Trigonal Na6B2AsP3 from first principles

Na6B2AsP3 was built from K3BP2 (C2/c) by replacing 25% of the P by As in an ordered pattern, then replacing K by Na.

How was it computed?
r2SCAN: meta-GGA DFT (our DFT code), gave the structure
HSE06: hybrid DFT (our DFT code), at the r2SCAN geometry
PBEsol: plane-wave DFT (our DFT code), relaxed for itself

Computing times, on virtual CPUs of a shared AMD EPYC server
Method | k-points | One run
r2SCAN (our DFT code) | 5×5×3 | 84 s on 1 CPU
PBEsol (our DFT code) | 5×5×3 | 48 s on 1 CPU
mBJ (VASP) | 5×5×3 | not given
revM06 (VASP) | 3×3×2 | not given
HSE06 (our DFT code) | 3×3×2 | 65 s on 1 CPU
One run is the wall time to compute the 12-atom cell from scratch, at fixed geometry with those k-points, plus any analysis of its bands, orbitals and charges, which differs between methods.

An atom moved by 1.7 Å as the cell relaxed, so its bonds may not be those that it was built with. The cell's proportions changed by 58% as it relaxed. The formation energy's elemental references include orthorhombic P.

Where are the atoms?
The crystal is trigonal (R3). Its primitive cell in extended XYZ format, in Å:
12
Lattice="5.4631 -4.0004 0.4078 5.4621 4.002 0.4059 -3.0147 0.001 6.0768" pbc="T T T"
B 4.12 2.002 2.148
B 2.559 -1.999 5.208
As 4.316 -1.999 4.544
P 2.456 2.002 2.776
P 0.904 -1.999 5.833
P 5.785 2.002 1.519
Na 5.428 -3.147 1.962
Na 3.891 3.115 5.036
Na 7.625 -0.285 0.863
Na 1.388 0.824 5.323
Na 2.843 -0.826 2.26
Na 6.148 0.327 3.871

What is known of its stability?
At 0 K, r2SCAN finds no imaginary vibration at the zone centre.

What does the calculation predict?
Method | Band gap (eV) | Formation energy (eV/atom) | Volume per atom (Å³) | Mean static permittivity
r2SCAN | 2.09 | −0.455 | 22.95 | 10.5
HSE06 | 2.38 | n/a | n/a | n/a
PBEsol | 1.64 | −0.277 | 22.63 | 11.7

In r2SCAN the gap is indirect; the valence edge is mainly P p and As p; the conduction edge is mainly B p and Na s. revM06 typically makes a semiconductor's gap 1.3 eV too wide. The hybrid revM06 in the program VASP disagrees on the band gap, giving 3.83 eV.